Relaxed structures: Si3N4

In Si3N4, every Si atom was replaced by Ge or Sn. Each began in the structure of Si3N4, and the atoms and the lattice relaxed within its symmetry.

Ge3N4 (P31c), relaxed in LDA (VASP):
{"group": "P31c", "cell": {"a": 8.176, "c": 5.911}, "sites": [["Ge", "6c", 0.0825, 0.572, 0.1943], ["Ge", "6c", 0.0854, 0.2533, 0.4916], ["N", "2a", 0, 0, 0.4929], ["N", "2b", "1/3", "2/3", 0.1341], ["N", "6c", 0.0043, 0.3208, 0.2375], ["N", "6c", 0.0438, 0.6569, 0.4663]]}

Sn3N4 (P31c), relaxed in LDA (VASP):
{"group": "P31c", "cell": {"a": 9.044, "c": 6.544}, "sites": [["N", "2a", 0, 0, 0.4924], ["N", "2b", "1/3", "2/3", 0.1292], ["N", "6c", 0.0144, 0.3298, 0.237], ["N", "6c", 0.0409, 0.6616, 0.4652], ["Sn", "6c", 0.0806, 0.2527, 0.4956], ["Sn", "6c", 0.085, 0.5806, 0.1937]]}
